Relaxed structures: NiGa

In NiGa, every Ga atom was replaced by Be, Al or Mn. Each began in the structure of NiGa, and the atoms and the lattice relaxed within its symmetry.

NiBe (Pm-3m), relaxed in LDA (Quantum ESPRESSO):
{"group": "Pm-3m", "cell": {"a": 2.556}, "sites": [["Be", "1a", 0, 0, 0], ["Ni", "1b", 0.5, 0.5, 0.5]]}

NiBe (Pm-3m), relaxed in r2SCAN (GPAW):
{"group": "Pm-3m", "cell": {"a": 2.595}, "sites": [["Be", "1a", 0, 0, 0], ["Ni", "1b", 0.5, 0.5, 0.5]]}

NiMn (Pm-3m), spin-polarized, relaxed in PBE (VASP):
{"group": "Pm-3m", "cell": {"a": 2.919}, "sites": [["Mn", "1a", 0, 0, 0], ["Ni", "1b", 0.5, 0.5, 0.5]]}

NiMn (Pm-3m), held on the lattice of NiGa, spin-polarized, relaxed in PBE (VASP):
{"group": "Pm-3m", "cell": {"a": 2.919}, "sites": [["Mn", "1a", 0, 0, 0], ["Ni", "1b", 0.5, 0.5, 0.5]]}

NiMn (Pm-3m), held on the lattice of NiGa, spin-polarized, relaxed in LDA (Quantum ESPRESSO):
{"group": "Pm-3m", "cell": {"a": 2.841}, "sites": [["Mn", "1a", 0, 0, 0], ["Ni", "1b", 0.5, 0.5, 0.5]]}

NiMn (Pm-3m), held on the lattice of NiGa, spin-polarized, relaxed in r2SCAN (GPAW):
{"group": "Pm-3m", "cell": {"a": 2.88}, "sites": [["Mn", "1a", 0, 0, 0], ["Ni", "1b", 0.5, 0.5, 0.5]]}
